CoAl3 (R-3m)

This crystal was modelled from NiAl3 (R-3m; itself made from Al by substitution) by replacing Ni by Co.

PBEsol: plane-wave DFT (VASP), gave the structure
PET-OMat-S: machine-learned potential, relaxed for itself
r2SCAN: meta-GGA DFT (VASP), at the PBEsol geometry

Computing times, on virtual CPUs of a shared server
Method | k-points | One run
PBEsol (VASP) | 14×14×14 | 5.8 min on 2 CPUs
r2SCAN (VASP) | 14×14×14 | 8.8 min on 12 CPUs
PET-OMat-S | n/a | under 1 s on 1 CPU
One run is the wall time to compute the 4-atom cell from scratch, at fixed geometry with those k-points, plus any analysis of its bands, orbitals and charges, which differs between methods.

The density of states is a broadened average over interpolated bands, and can be 20% or more from the value at the Fermi level itself. The Fermi velocity is from interpolated bands, which at times puts it 10 to 20% too low. Bulk CoAl3 was computed with parallel spins. At its relaxed geometry under PBEsol, the lower of two antiparallel starts ends within 15 meV per magnetic atom, so the true order is left open.

The crystal is trigonal (R-3m). Its primitive cell in extended XYZ format, in Å:
4
Lattice="2.8051 0 0 1.4025 2.4293 0 -1.4025 -0.8098 8.2362" pbc="T T T"
Al 2.805 1.62 1.797
Al 0 0 6.439
Al 1.403 0.81 4.118
Co 0 0 0

At 0 K, PET-OMat-S finds no imaginary vibration in a supercell of 64 atoms.

Property | Method and value
Formation energy (eV/atom) | PBEsol gives −0.170, PET-OMat-S gives −0.170
Spin moment per atom (μB) | PBEsol gives 0.11, r2SCAN gives 0.21
Volume per atom (Å³) | PBEsol gives 14.03, PET-OMat-S gives 14.37
Bulk modulus (GPa) | PET-OMat-S gives 103
Density of states at E_F (states/eV per atom) | PBEsol gives 0.50, r2SCAN gives 0.36
Mean Fermi velocity (10⁵ m/s) | PBEsol gives 5.0, r2SCAN gives 6.5

It has no band gap in PBEsol.